Relaxed structures: TiMo2Al2

In TiMo2Al2, every Mo atom was replaced by Nb, Ta or W. Each began in the structure of TiMo2Al2, and the atoms and the lattice relaxed within its symmetry.

TiMo2Al2 (P4/mbm), relaxed in LDA (VASP):
{"group": "P4/mbm", "cell": {"a": 6.678, "c": 3.35}, "sites": [["Al", "4g", 0.1286, 0.3714, 0], ["Mo", "4h", 0.1726, 0.6726, 0.5], ["Ti", "2a", 0, 0, 0]]}

TiMo2Al2 (P4/mbm), relaxed in SCAN (VASP):
{"group": "P4/mbm", "cell": {"a": 6.731, "c": 3.395}, "sites": [["Al", "4g", 0.1282, 0.3718, 0], ["Mo", "4h", 0.1732, 0.6732, 0.5], ["Ti", "2a", 0, 0, 0]]}

TiMo2Al2 (P4/mbm), relaxed in mBEEF (VASP):
{"group": "P4/mbm", "cell": {"a": 6.721, "c": 3.376}, "sites": [["Al", "4g", 0.1281, 0.3719, 0], ["Mo", "4h", 0.173, 0.673, 0.5], ["Ti", "2a", 0, 0, 0]]}

TiMo2Al2 (P4/mbm), relaxed in HSEsol+SOC (our DFT code):
{"group": "P4/mbm", "cell": {"a": 6.673, "c": 3.368}, "sites": [["Al", "4g", 0.128, 0.372, 0], ["Mo", "4h", 0.1737, 0.6737, 0.5], ["Ti", "2a", 0, 0, 0]]}

TiNb2Al2 (P4/mbm), relaxed in SCAN (VASP):
{"group": "P4/mbm", "cell": {"a": 7.004, "c": 3.452}, "sites": [["Al", "4g", 0.1261, 0.3739, 0], ["Nb", "4h", 0.1738, 0.6738, 0.5], ["Ti", "2a", 0, 0, 0]]}

TiNb2Al2 (P4/mbm), relaxed in mBEEF (VASP):
{"group": "P4/mbm", "cell": {"a": 6.97, "c": 3.448}, "sites": [["Al", "4g", 0.1262, 0.3738, 0], ["Nb", "4h", 0.1735, 0.6735, 0.5], ["Ti", "2a", 0, 0, 0]]}

TiNb2Al2 (P4/mbm), relaxed in HSEsol+SOC (our DFT code):
{"group": "P4/mbm", "cell": {"a": 6.952, "c": 3.418}, "sites": [["Al", "4g", 0.1265, 0.3735, 0], ["Nb", "4h", 0.1732, 0.6732, 0.5], ["Ti", "2a", 0, 0, 0]]}

TiTa2Al2 (P4/mbm), relaxed in SCAN (VASP):
{"group": "P4/mbm", "cell": {"a": 6.934, "c": 3.433}, "sites": [["Al", "4g", 0.1266, 0.3734, 0], ["Ta", "4h", 0.1728, 0.6728, 0.5], ["Ti", "2a", 0, 0, 0]]}

TiTa2Al2 (P4/mbm), relaxed in mBEEF (VASP):
{"group": "P4/mbm", "cell": {"a": 6.933, "c": 3.417}, "sites": [["Al", "4g", 0.1263, 0.3737, 0], ["Ta", "4h", 0.173, 0.673, 0.5], ["Ti", "2a", 0, 0, 0]]}

TiTa2Al2 (P4/mbm), relaxed in HSE06 (our DFT code):
{"group": "P4/mbm", "cell": {"a": 6.957, "c": 3.446}, "sites": [["Al", "4g", 0.1263, 0.3737, 0], ["Ta", "4h", 0.173, 0.673, 0.5], ["Ti", "2a", 0, 0, 0]]}

TiTa2Al2 (P4/mbm), relaxed in HSEsol+SOC (our DFT code):
{"group": "P4/mbm", "cell": {"a": 6.913, "c": 3.426}, "sites": [["Al", "4g", 0.1265, 0.3735, 0], ["Ta", "4h", 0.173, 0.673, 0.5], ["Ti", "2a", 0, 0, 0]]}

TiW2Al2 (P4/mbm), relaxed in LDA (VASP):
{"group": "P4/mbm", "cell": {"a": 6.656, "c": 3.369}, "sites": [["Al", "4g", 0.1285, 0.3715, 0], ["Ti", "2a", 0, 0, 0], ["W", "4h", 0.1722, 0.6722, 0.5]]}

TiW2Al2 (P4/mbm), relaxed in SCAN (VASP):
{"group": "P4/mbm", "cell": {"a": 6.692, "c": 3.382}, "sites": [["Al", "4g", 0.1282, 0.3718, 0], ["Ti", "2a", 0, 0, 0], ["W", "4h", 0.1725, 0.6725, 0.5]]}

TiW2Al2 (P4/mbm), relaxed in mBEEF (VASP):
{"group": "P4/mbm", "cell": {"a": 6.697, "c": 3.366}, "sites": [["Al", "4g", 0.1281, 0.3719, 0], ["Ti", "2a", 0, 0, 0], ["W", "4h", 0.1723, 0.6723, 0.5]]}

TiW2Al2 (P4/mbm), relaxed in HSEsol+SOC (our DFT code):
{"group": "P4/mbm", "cell": {"a": 6.66, "c": 3.386}, "sites": [["Al", "4g", 0.128, 0.372, 0], ["Ti", "2a", 0, 0, 0], ["W", "4h", 0.1731, 0.6731, 0.5]]}

TiNb2Al2 (P4/mbm), held on the lattice of TiMo2Al2, relaxed in r2SCAN (our DFT code):
{"group": "P4/mbm", "cell": {"a": 6.752, "c": 3.391}, "sites": [["Al", "4g", 0.1266, 0.3734, 0], ["Nb", "4h", 0.1736, 0.6736, 0.5], ["Ti", "2a", 0, 0, 0]]}

TiNb2Al2 (P4/mbm), held on the lattice of TiMo2Al2, relaxed in PBEsol (our DFT code):
{"group": "P4/mbm", "cell": {"a": 6.727, "c": 3.368}, "sites": [["Al", "4g", 0.1268, 0.3732, 0], ["Nb", "4h", 0.1736, 0.6736, 0.5], ["Ti", "2a", 0, 0, 0]]}

TiNb2Al2 (P4/mbm), held on the lattice of TiMo2Al2, relaxed in SCAN (VASP):
{"group": "P4/mbm", "cell": {"a": 6.731, "c": 3.395}, "sites": [["Al", "4g", 0.1267, 0.3733, 0], ["Nb", "4h", 0.1739, 0.6739, 0.5], ["Ti", "2a", 0, 0, 0]]}

TiNb2Al2 (P4/mbm), held on the lattice of TiMo2Al2, relaxed in mBEEF (VASP):
{"group": "P4/mbm", "cell": {"a": 6.722, "c": 3.376}, "sites": [["Al", "4g", 0.1267, 0.3733, 0], ["Nb", "4h", 0.1736, 0.6736, 0.5], ["Ti", "2a", 0, 0, 0]]}

TiNb2Al2 (P4/mbm), held on the lattice of TiMo2Al2, relaxed in HSE06 (our DFT code):
{"group": "P4/mbm", "cell": {"a": 6.712, "c": 3.388}, "sites": [["Al", "4g", 0.127, 0.373, 0], ["Nb", "4h", 0.1733, 0.6733, 0.5], ["Ti", "2a", 0, 0, 0]]}

TiNb2Al2 (P4/mbm), held on the lattice of TiMo2Al2, relaxed in HSEsol+SOC (our DFT code):
{"group": "P4/mbm", "cell": {"a": 6.672, "c": 3.369}, "sites": [["Al", "4g", 0.1271, 0.3729, 0], ["Nb", "4h", 0.1734, 0.6734, 0.5], ["Ti", "2a", 0, 0, 0]]}
